Relaxed structures: AuAsO4

In AuAsO4, every As atom was replaced by P, Sb or Bi. Each began in the structure of AuAsO4, and the atoms and the lattice relaxed within its symmetry.

AuAsO4 (I-4), relaxed in r2SCAN (VASP):
{"group": "I-4", "cell": {"a": 6.045, "c": 4.473}, "sites": [["As", "2d", 0, 0.5, 0.75], ["Au", "2a", 0, 0, 0], ["O", "8g", 0.1189, 0.3078, 0.9812]]}

AuAsO4 (I-4), relaxed in HSEsol (VASP):
{"group": "I-4", "cell": {"a": 5.995, "c": 4.458}, "sites": [["As", "2d", 0, 0.5, 0.75], ["Au", "2a", 0, 0, 0], ["O", "8g", 0.1157, 0.3061, 0.9797]]}

AuSbO4 (I-4), relaxed in r2SCAN (VASP) (doubtful: two programs disagree under PBEsol):
{"group": "I-4", "cell": {"a": 6.221, "c": 4.714}, "sites": [["Au", "2a", 0, 0, 0], ["O", "8g", 0.1262, 0.2939, 0.9989], ["Sb", "2d", 0, 0.5, 0.75]]}

AuSbO4 (I-4), relaxed in PBEsol (VASP) (doubtful: two programs disagree under PBEsol):
{"group": "I-4", "cell": {"a": 6.171, "c": 4.774}, "sites": [["Au", "2a", 0, 0, 0], ["O", "8g", 0.1305, 0.2931, 0.0002], ["Sb", "2d", 0, 0.5, 0.75]]}

AuSbO4 (I-4), relaxed in HSEsol (VASP):
{"group": "I-4", "cell": {"a": 6.172, "c": 4.718}, "sites": [["Au", "2a", 0, 0, 0], ["O", "8g", 0.1243, 0.2923, 0.995], ["Sb", "2d", 0, 0.5, 0.75]]}

AuPO4 (I-4), held on the lattice of AuAsO4, relaxed in r2SCAN (VASP):
{"group": "I-4", "cell": {"a": 6.045, "c": 4.473}, "sites": [["Au", "2a", 0, 0, 0], ["O", "8g", 0.0961, 0.3171, 0.9551], ["P", "2d", 0, 0.5, 0.75]]}

AuPO4 (I-4), held on the lattice of AuAsO4, relaxed in PBEsol (VASP):
{"group": "I-4", "cell": {"a": 6.036, "c": 4.505}, "sites": [["Au", "2a", 0, 0, 0], ["O", "8g", 0.0955, 0.3159, 0.9568], ["P", "2d", 0, 0.5, 0.75]]}
